Relaxed structures: W2Mo2GeSi7

One point defect at a time was put into W2Mo2GeSi7: Ge-on-Mo antisite (next to 10 Si); W vacancy (next to 4 Ge and 6 Si). The perfect cell has 48 atoms. Its lattice was held, and the atoms relaxed.

W2Mo2GeSi7 (P4mm), relaxed in PBEsol:
{"group": "P4mm", "cell": {"a": 3.211, "c": 15.725}, "sites": [["Ge", "1a", 0, 0, 0.6674], ["Mo", "1a", 0, 0, 0.0015], ["Mo", "1a", 0, 0, 0.4974], ["Si", "1a", 0, 0, 0.1671], ["Si", "1a", 0, 0, 0.3316], ["Si", "1a", 0, 0, 0.836], ["Si", "1b", 0.5, 0.5, 0.0827], ["Si", "1b", 0.5, 0.5, 0.4155], ["Si", "1b", 0.5, 0.5, 0.5783], ["Si", "1b", 0.5, 0.5, 0.9194], ["W", "1b", 0.5, 0.5, 0.2496], ["W", "1b", 0.5, 0.5, 0.7536]]}

A neutral Ge-on-Mo antisite (next to 10 Si) in W2Mo2GeSi7 (P4mm), 48-atom cell, relaxed in r2SCAN:
{"group": "I4mm", "cell": {"a": 6.444, "c": 31.433}, "sites": [["Ge", "2a", 0, 0, 0.1664], ["Ge", "2a", 0, 0, 0.6671], ["Ge", "2a", 0, 0, 0.9995], ["Ge", "4b", 0, 0.5, 0.1665], ["Mo", "2a", 0, 0, 0.2511], ["Mo", "2a", 0, 0, 0.4992], ["Mo", "2a", 0, 0, 0.7516], ["Mo", "4b", 0, 0.5, 0.2513], ["Mo", "4b", 0, 0.5, 0.4992], ["Si", "2a", 0, 0, 0.084], ["Si", "2a", 0, 0, 0.3334], ["Si", "2a", 0, 0, 0.4154], ["Si", "2a", 0, 0, 0.5831], ["Si", "2a", 0, 0, 0.8339], ["Si", "2a", 0, 0, 0.9144], ["Si", "4b", 0, 0.5, 0.0825], ["Si", "4b", 0, 0.5, 0.3339], ["Si", "4b", 0, 0.5, 0.416], ["Si", "8c", 0.2422, 0.2422, 0.5414], ["Si", "8c", 0.2424, 0.2424, 0.4576], ["Si", "8c", 0.2495, 0.2495, 0.2921], ["Si", "8c", 0.2495, 0.2495, 0.711], ["W", "8c", 0.2493, 0.2493, 0.375], ["W", "8c", 0.2493, 0.2493, 0.6233]]}

A neutral Ge-on-Mo antisite (next to 10 Si) in W2Mo2GeSi7 (P4mm), 48-atom cell, relaxed in PBEsol:
{"group": "I4mm", "cell": {"a": 6.421, "c": 31.451}, "sites": [["Ge", "2a", 0, 0, 0.1666], ["Ge", "2a", 0, 0, 0.6673], ["Ge", "2a", 0, 0, 0.9995], ["Ge", "4b", 0, 0.5, 0.1667], ["Mo", "2a", 0, 0, 0.2511], ["Mo", "2a", 0, 0, 0.4993], ["Mo", "2a", 0, 0, 0.7516], ["Mo", "4b", 0, 0.5, 0.2513], ["Mo", "4b", 0, 0.5, 0.4993], ["Si", "2a", 0, 0, 0.084], ["Si", "2a", 0, 0, 0.3332], ["Si", "2a", 0, 0, 0.4154], ["Si", "2a", 0, 0, 0.5832], ["Si", "2a", 0, 0, 0.8337], ["Si", "2a", 0, 0, 0.9145], ["Si", "4b", 0, 0.5, 0.0825], ["Si", "4b", 0, 0.5, 0.3337], ["Si", "4b", 0, 0.5, 0.416], ["Si", "8c", 0.2426, 0.2426, 0.5415], ["Si", "8c", 0.2427, 0.2427, 0.4575], ["Si", "8c", 0.2496, 0.2496, 0.2921], ["Si", "8c", 0.2496, 0.2496, 0.711], ["W", "8c", 0.2492, 0.2492, 0.3749], ["W", "8c", 0.2492, 0.2492, 0.6235]]}

A neutral W vacancy (next to 4 Ge and 6 Si) in W2Mo2GeSi7 (P4mm), 48-atom cell, relaxed in r2SCAN:
{"group": "I4mm", "cell": {"a": 6.444, "c": 31.433}, "sites": [["Ge", "8c", 0.2416, 0.2416, 0.4149], ["Mo", "8c", 0.2497, 0.2497, 0.2492], ["Mo", "8c", 0.2498, 0.2498, 0.0015], ["Si", "2a", 0, 0, 0.042], ["Si", "2a", 0, 0, 0.209], ["Si", "2a", 0, 0, 0.2902], ["Si", "2a", 0, 0, 0.4625], ["Si", "2a", 0, 0, 0.5422], ["Si", "2a", 0, 0, 0.7089], ["Si", "2a", 0, 0, 0.7909], ["Si", "2a", 0, 0, 0.9594], ["Si", "4b", 0, 0.5, 0.0423], ["Si", "4b", 0, 0.5, 0.2086], ["Si", "4b", 0, 0.5, 0.2907], ["Si", "4b", 0, 0.5, 0.4606], ["Si", "8c", 0.2479, 0.2479, 0.3329], ["Si", "8c", 0.2495, 0.2495, 0.0843], ["Si", "8c", 0.2497, 0.2497, 0.6664], ["W", "2a", 0, 0, 0.1256], ["W", "2a", 0, 0, 0.625], ["W", "2a", 0, 0, 0.873], ["W", "4b", 0, 0.5, 0.1253], ["W", "4b", 0, 0.5, 0.3732]]}

A neutral W vacancy (next to 4 Ge and 6 Si) in W2Mo2GeSi7 (P4mm), 48-atom cell, relaxed in PBEsol:
{"group": "I4mm", "cell": {"a": 6.421, "c": 31.451}, "sites": [["Ge", "8c", 0.2406, 0.2406, 0.415], ["Mo", "8c", 0.2495, 0.2495, 0.0015], ["Mo", "8c", 0.2499, 0.2499, 0.2492], ["Si", "2a", 0, 0, 0.0419], ["Si", "2a", 0, 0, 0.2091], ["Si", "2a", 0, 0, 0.2905], ["Si", "2a", 0, 0, 0.4623], ["Si", "2a", 0, 0, 0.5422], ["Si", "2a", 0, 0, 0.7088], ["Si", "2a", 0, 0, 0.7912], ["Si", "2a", 0, 0, 0.9591], ["Si", "4b", 0, 0.5, 0.0423], ["Si", "4b", 0, 0.5, 0.2086], ["Si", "4b", 0, 0.5, 0.2907], ["Si", "4b", 0, 0.5, 0.4605], ["Si", "8c", 0.2466, 0.2466, 0.3329], ["Si", "8c", 0.2494, 0.2494, 0.0841], ["Si", "8c", 0.2497, 0.2497, 0.6666], ["W", "2a", 0, 0, 0.1256], ["W", "2a", 0, 0, 0.6249], ["W", "2a", 0, 0, 0.8731], ["W", "4b", 0, 0.5, 0.1253], ["W", "4b", 0, 0.5, 0.3732]]}
